Relaxed structures: InGa3AsSb3

In InGa3AsSb3, every As atom was replaced by N or P. Each began in the structure of InGa3AsSb3, and the atoms and the lattice relaxed within its symmetry.

InGa3AsSb3 (Cm), relaxed in OFR2 (VASP):
{"group": "Cm", "cell": {"a": 6.212, "b": 5.435, "c": 10.772, "beta": 91.24}, "sites": [["As", "2a", 0.497, 0.5, 0.0158], ["Ga", "2a", 0.05, 0, 0.5364], ["Ga", "2a", 0.0822, 0.5, 0.0674], ["Ga", "2a", 0.2943, 0.5, 0.309], ["In", "2a", 0.3204, 0, 0.8391], ["Sb", "2a", 0.2334, 0, 0.2393], ["Sb", "2a", 0.2766, 0.5, 0.739], ["Sb", "2a", 0.4961, 0, 0.5039]]}

InGa3AsSb3 (Cm), relaxed in LDA (SIESTA):
{"group": "Cm", "cell": {"a": 6.216, "b": 5.448, "c": 10.736, "beta": 91.59}, "sites": [["As", "2a", 0.4953, 0.5, 0.0135], ["Ga", "2a", 0.0496, 0, 0.5387], ["Ga", "2a", 0.0812, 0.5, 0.0671], ["Ga", "2a", 0.2971, 0.5, 0.3092], ["In", "2a", 0.3203, 0, 0.838], ["Sb", "2a", 0.2359, 0, 0.2398], ["Sb", "2a", 0.2755, 0.5, 0.7411], ["Sb", "2a", 0.4952, 0, 0.5026]]}

InGa3NSb3 (Cm), unstable to distortion according to a learned potential, relaxed in PBEsol (our DFT code):
{"group": "Cm", "cell": {"a": 5.729, "b": 5.645, "c": 11.325, "beta": 103.47}, "sites": [["Ga", "2a", 0.1097, 0.5, 0.7339], ["Ga", "2a", 0.3009, 0.5, 0.9622], ["Ga", "2a", 0.4144, 0.5, 0.4681], ["In", "2a", 0.3487, 0, 0.1417], ["N", "2a", 0.1351, 0, 0.9573], ["Sb", "2a", 0.1347, 0, 0.775], ["Sb", "2a", 0.377, 0.5, 0.2175], ["Sb", "2a", 0.4294, 0, 0.4943]]}

InGa3NSb3 (Cm), unstable to distortion according to a learned potential, relaxed in HSE06 (our DFT code):
{"group": "Cm", "cell": {"a": 5.806, "b": 5.698, "c": 11.44, "beta": 103.51}, "sites": [["Ga", "2a", 0.0845, 0.5, 0.7377], ["Ga", "2a", 0.3079, 0.5, 0.9601], ["Ga", "2a", 0.444, 0.5, 0.4647], ["In", "2a", 0.3348, 0, 0.1415], ["N", "2a", 0.1355, 0, 0.958], ["Sb", "2a", 0.1278, 0, 0.7783], ["Sb", "2a", 0.3554, 0.5, 0.2121], ["Sb", "2a", 0.4601, 0, 0.4975]]}

InGa3PSb3 (Cm), relaxed in r2SCAN (our DFT code):
{"group": "Cm", "cell": {"a": 6.184, "b": 5.514, "c": 10.766, "beta": 91.14}, "sites": [["Ga", "2a", 0.0472, 0, 0.5335], ["Ga", "2a", 0.0982, 0.5, 0.0593], ["Ga", "2a", 0.2853, 0.5, 0.3046], ["In", "2a", 0.3049, 0, 0.8441], ["P", "2a", 0.0082, 0, 0.0243], ["Sb", "2a", 0.2269, 0, 0.2339], ["Sb", "2a", 0.2794, 0.5, 0.7415], ["Sb", "2a", 0.4999, 0, 0.5087]]}

InGa3PSb3 (Cm), relaxed in PBEsol (our DFT code):
{"group": "Cm", "cell": {"a": 6.106, "b": 5.481, "c": 10.619, "beta": 91.27}, "sites": [["Ga", "2a", 0.0445, 0, 0.5327], ["Ga", "2a", 0.0935, 0.5, 0.0544], ["Ga", "2a", 0.291, 0.5, 0.3065], ["In", "2a", 0.2968, 0, 0.8403], ["P", "2a", 0.0046, 0, 0.0246], ["Sb", "2a", 0.241, 0, 0.2359], ["Sb", "2a", 0.2819, 0.5, 0.7461], ["Sb", "2a", 0.4966, 0, 0.5096]]}

InGa3PSb3 (Cm), relaxed in OFR2 (VASP):
{"group": "Cm", "cell": {"a": 6.114, "b": 5.468, "c": 10.684, "beta": 91.12}, "sites": [["Ga", "2a", 0.0467, 0, 0.5345], ["Ga", "2a", 0.0922, 0.5, 0.056], ["Ga", "2a", 0.2898, 0.5, 0.3058], ["In", "2a", 0.3012, 0, 0.8418], ["P", "2a", 0.0051, 0, 0.0245], ["Sb", "2a", 0.2363, 0, 0.2356], ["Sb", "2a", 0.2808, 0.5, 0.7435], ["Sb", "2a", 0.498, 0, 0.5084]]}

InGa3PSb3 (Cm), relaxed in HSE06 (our DFT code):
{"group": "Cm", "cell": {"a": 6.227, "b": 5.475, "c": 10.718, "beta": 91.87}, "sites": [["Ga", "2a", 0.0558, 0, 0.543], ["Ga", "2a", 0.0989, 0.5, 0.0572], ["Ga", "2a", 0.2915, 0.5, 0.3055], ["In", "2a", 0.2995, 0, 0.8432], ["P", "2a", 0.0072, 0, 0.0225], ["Sb", "2a", 0.0013, 0.5, 0.5058], ["Sb", "2a", 0.2262, 0, 0.2324], ["Sb", "2a", 0.2697, 0.5, 0.7402]]}

InGa3PSb3 (Cm), relaxed in LDA (SIESTA):
{"group": "Cm", "cell": {"a": 6.094, "b": 5.477, "c": 10.613, "beta": 91.3}, "sites": [["Ga", "2a", 0.0422, 0, 0.5313], ["Ga", "2a", 0.0917, 0.5, 0.0556], ["Ga", "2a", 0.2898, 0.5, 0.3058], ["In", "2a", 0.3021, 0, 0.8411], ["P", "2a", 0.0035, 0, 0.023], ["Sb", "2a", 0.2407, 0, 0.2366], ["Sb", "2a", 0.2843, 0.5, 0.7471], ["Sb", "2a", 0.4957, 0, 0.5095]]}
